Computed properties of AgCdN (P-6m2)

AgCdN was modelled from AgZnN (P63mc; itself made from LiZnSb by substitution) by replacing Zn by Cu, then relaxing it anew from a structure of space group P-6m2, then replacing Cu by Cd.

PBEsol: plane-wave DFT (our DFT code), gave the structure
SevenNet-l3i5: machine-learned potential, relaxed for itself

Computing times, on virtual CPUs of a shared Intel Xeon (Granite Rapids) server
Method | k-points | One run
PBEsol (our DFT code) | 14×14×9 | 60 s on 1 CPU
r2SCAN+D3(BJ) (GPAW) | 14×14×9 | not given
SevenNet-l3i5 | n/a | under 1 s on 1 CPU
One run is the wall time to compute the 3-atom cell from scratch, at fixed geometry with those k-points, plus any analysis of its bands, orbitals and charges, which differs between methods.

The density of states is a broadened average over interpolated bands, and can be 20% or more from the value at the Fermi level itself.

data_AgCdN
_symmetry_space_group_name_H-M 'P-6m2'
_symmetry_Int_Tables_number 187
_cell_length_a 3.836
_cell_length_b 3.836
_cell_length_c 4.158
_cell_angle_alpha 90
_cell_angle_beta 90
_cell_angle_gamma 120
loop_
_atom_site_label
_atom_site_fract_x
_atom_site_fract_y
_atom_site_fract_z
N1 0.6667 0.3333 0.5
Cd1 0 0 0.5
Ag1 0.6667 0.3333 0

Property | Method and value
Formation energy (eV/atom) | PBEsol gives 0.565, SevenNet-l3i5 gives 0.552
Volume per atom (Å³) | PBEsol gives 17.66, SevenNet-l3i5 gives 18.74
Bulk modulus (GPa) | PBEsol gives 93, SevenNet-l3i5 gives 75
Density of states at E_F (states/eV per atom) | PBEsol gives 0.08
Shear modulus (GPa) | PBEsol gives 21, SevenNet-l3i5 gives 19
Highest phonon at Γ (cm⁻¹) | PBEsol gives 607, SevenNet-l3i5 gives 582

It has no band gap in PBEsol. Local-orbital LDA in the program SIESTA disagrees on the formation energy, giving 0.378 eV/atom.

At 0 K, PBEsol finds no imaginary vibration at the zone centre. In PBEsol it is unstable against its elements.